Relaxed structures: Si6C5Ge

In Si6C5Ge, a fraction x of the Ge atoms was replaced by Sn. Every composition used one cell of 24 atoms with 2 of these sites, and the atoms and the lattice relaxed.

Si6C5Ge (Pmm2), relaxed in r2SCAN (VASP) (doubtful: the k-mesh, or the interpolation on it, may be too coarse):
{"group": "Pmm2", "cell": {"a": 3.102, "b": 9.884, "c": 4.538}, "sites": [["C", "1c", 0.5, 0, 0.5083], ["C", "2g", 0, 0.1522, 0.0058], ["C", "2h", 0.5, 0.3091, 0.5031], ["Ge", "1b", 0, 0.5, 0.0161], ["Si", "1a", 0, 0, 0.2605], ["Si", "1d", 0.5, 0.5, 0.6349], ["Si", "2g", 0, 0.298, 0.2689], ["Si", "2h", 0.5, 0.1564, 0.7623]]}

Si12C10SnGe (Amm2), relaxed in PBEsol (VASP) (doubtful: the k-mesh, or the interpolation on it, may be too coarse):
{"group": "Amm2", "cell": {"a": 10.086, "b": 6.158, "c": 9.13}, "sites": [["C", "4c", 0.1464, 0, 0.9982], ["C", "4c", 0.1507, 0, 0.4929], ["C", "4d", 0, 0.2481, 0.744], ["C", "8f", 0.3028, 0.2453, 0.7457], ["Ge", "2b", 0.5, 0, 0.4747], ["Si", "2a", 0, 0, 0.3666], ["Si", "2a", 0, 0, 0.8696], ["Si", "4c", 0.2872, 0, 0.8674], ["Si", "4c", 0.2938, 0, 0.3595], ["Si", "4e", 0.5, 0.2024, 0.7029], ["Si", "8f", 0.1536, 0.248, 0.6172], ["Sn", "2b", 0.5, 0, 0.0077]]}

Si6C5Sn (Pmm2), relaxed in r2SCAN (VASP) (doubtful: the k-mesh, or the interpolation on it, may be too coarse):
{"group": "Pmm2", "cell": {"a": 3.086, "b": 10.381, "c": 4.549}, "sites": [["C", "1c", 0.5, 0, 0.5136], ["C", "2g", 0, 0.1446, 0.0101], ["C", "2h", 0.5, 0.2943, 0.5094], ["Si", "1a", 0, 0, 0.265], ["Si", "1d", 0.5, 0.5, 0.5672], ["Si", "2g", 0, 0.2816, 0.2768], ["Si", "2h", 0.5, 0.15, 0.7669], ["Sn", "1b", 0, 0.5, 0.0278]]}

Si6C5Sn (Pmm2), relaxed in PBEsol (VASP) (doubtful: the k-mesh, or the interpolation on it, may be too coarse):
{"group": "Pmm2", "cell": {"a": 3.079, "b": 10.345, "c": 4.553}, "sites": [["C", "1c", 0.5, 0, 0.5148], ["C", "2g", 0, 0.1448, 0.011], ["C", "2h", 0.5, 0.2962, 0.5118], ["Si", "1a", 0, 0, 0.2664], ["Si", "1d", 0.5, 0.5, 0.5593], ["Si", "2g", 0, 0.2821, 0.2777], ["Si", "2h", 0.5, 0.1505, 0.7676], ["Sn", "1b", 0, 0.5, 0.0232]]}
